Relaxed structures: Ge

Films of Ge with (10-10) faces were cut to different thicknesses. Hydrogen caps every broken bond. The in-plane lattice was held at the bulk's, and all atoms relaxed.

The (10-10) surface of Ge (P63/mmc), 3.5 Å film, hydrogen-capped, relaxed in PBEsol (GPAW):
8
Lattice="4.0072 0 0 0 6.6061 0 0 0 17.0917" pbc="T T F"
H 2.004 0.074 6.532
H 2.004 3.229 6.532
Ge 2.004 3.734 8.009
Ge 2.004 6.175 8.009
Ge 0 0.431 9.082
Ge 0 2.872 9.082
H 0 3.377 10.56
H 0 6.532 10.56

The (10-10) surface of Ge (P63/mmc), 6.9 Å film, hydrogen-capped, relaxed in PBEsol (GPAW):
12
Lattice="4.0072 0 0 0 6.6061 0 0 0 20.5546" pbc="T T F"
H 2.004 0.081 6.532
H 2.004 3.222 6.532
Ge 2.004 3.729 8.014
Ge 2.004 6.18 8.014
Ge 0 0.419 9.13
Ge 0 2.884 9.13
Ge 0 3.722 11.425
Ge 0 6.187 11.425
Ge 2.004 0.426 12.541
Ge 2.004 2.877 12.541
H 2.004 3.384 14.022
H 2.004 6.525 14.022

The (10-10) surface of Ge (P63/mmc), 10.4 Å film, hydrogen-capped, relaxed in PBEsol (GPAW):
16
Lattice="4.0072 0 0 0 6.6061 0 0 0 24.0175" pbc="T T F"
H 2.004 0.08 6.533
H 2.004 3.223 6.533
Ge 2.004 3.729 8.015
Ge 2.004 6.18 8.015
Ge 0 0.42 9.131
Ge 0 2.883 9.131
Ge 0 3.718 11.433
Ge 0 6.191 11.433
Ge 2.004 0.415 12.584
Ge 2.004 2.888 12.584
Ge 2.004 3.723 14.886
Ge 2.004 6.187 14.886
Ge 0 0.426 16.003
Ge 0 2.877 16.003
H 0 3.383 17.485
H 0 6.526 17.485

The (10-10) surface of Ge (P63/mmc), 13.9 Å film, hydrogen-capped, relaxed in PBEsol (GPAW):
20
Lattice="4.0072 0 0 0 6.6061 0 0 0 27.4804" pbc="T T F"
H 2.004 0.08 6.533
H 2.004 3.223 6.533
Ge 2.004 3.729 8.015
Ge 2.004 6.18 8.015
Ge 0 0.419 9.132
Ge 0 2.884 9.132
Ge 0 3.718 11.435
Ge 0 6.191 11.435
Ge 2.004 0.415 12.586
Ge 2.004 2.888 12.586
Ge 2.004 3.718 14.894
Ge 2.004 6.191 14.894
Ge 0 0.415 16.046
Ge 0 2.888 16.046
Ge 0 3.723 18.348
Ge 0 6.187 18.348
Ge 2.004 0.426 19.465
Ge 2.004 2.877 19.465
H 2.004 3.384 20.947
H 2.004 6.526 20.947
